Trigonal Zr4CrN5 from first principles

The starting structure is that of ZrN (Fm-3m), with 1/5 of the Zr replaced by Cr in one ordered arrangement.

Method
We optimised the atoms and lattice with plane-wave r2SCAN in VASP, keeping the symmetry. For comparison we relaxed it with PBEsol (VASP) and the machine-learned potential MACE-MPA-0.

Computing times, on virtual CPUs of a shared Intel Xeon server
Method | k-points | One run
r2SCAN (VASP) | 12×12×12 | not given
PBEsol (VASP) | 12×12×12 | not given
MS2 (VASP) | 12×12×12 | not given
HSE06 (VASP) | 6×6×6 | not given
MACE-MPA-0 | n/a | under 1 s on 1 CPU
PBEsol+DMFT (w2dynamics) | 12×12×12 | 11 min on 8 CPUs
One run is the wall time to compute the 10-atom cell from scratch, at fixed geometry with those k-points, plus any analysis of its bands, orbitals and charges, which differs between methods. DMFT's k-points and times are for primitive cells, which can have fewer atoms, and one run covers its bands and all the iterations of its loop.

r2SCAN tends to overstate a metal's moments. The density of states is a broadened average over interpolated bands, and can be 20% or more from the value at the Fermi level itself. The spins were started parallel, and another order may lie lower.

Properties
Property | Method and value
Formation energy (eV/atom) | r2SCAN gives −1.719, PBEsol gives −1.669, MACE-MPA-0 gives −1.448
Spin moment per atom (μB) | r2SCAN gives 0.23, PBEsol gives 0.19
Volume per atom (Å³) | r2SCAN gives 11.43, PBEsol gives 11.09, MACE-MPA-0 gives 11.48
Bulk modulus (GPa) | MACE-MPA-0 gives 229
Density of states at E_F (states/eV per atom) | r2SCAN gives 0.30, PBEsol gives 0.31

It has no band gap in r2SCAN, and the states at the Fermi level are mainly Zr d. Dynamical mean-field theory (PBEsol+DMFT in w2dynamics; U = 5.7 eV and J = 0.7 eV on Cr d; a static U of 6 eV on N p) describes the paramagnet at 600 K. Such results depend on U and J, and some true Mott insulators stay metals. The paramagnet is a bad metal, in which d electrons of Cr scatter too strongly to form quasiparticles, so it has no mass enhancement. It has unscreened d moments of up to 2.4 μB.

Stability
At 0 K, MACE-MPA-0 finds no imaginary vibration in a supercell of 40 atoms.

Structure
data_Zr4CrN5
_symmetry_space_group_name_H-M 'R-3m'
_symmetry_Int_Tables_number 166
_cell_length_a 3.203
_cell_length_b 3.203
_cell_length_c 38.585
_cell_angle_alpha 90
_cell_angle_beta 90
_cell_angle_gamma 120
loop_
_atom_site_label
_atom_site_fract_x
_atom_site_fract_y
_atom_site_fract_z
N1 0 0 0
N2 0 0 0.4033
N3 0 0 0.1954
Cr1 0 0 0.5
Zr1 0 0 0.2986
Zr2 0 0 0.1036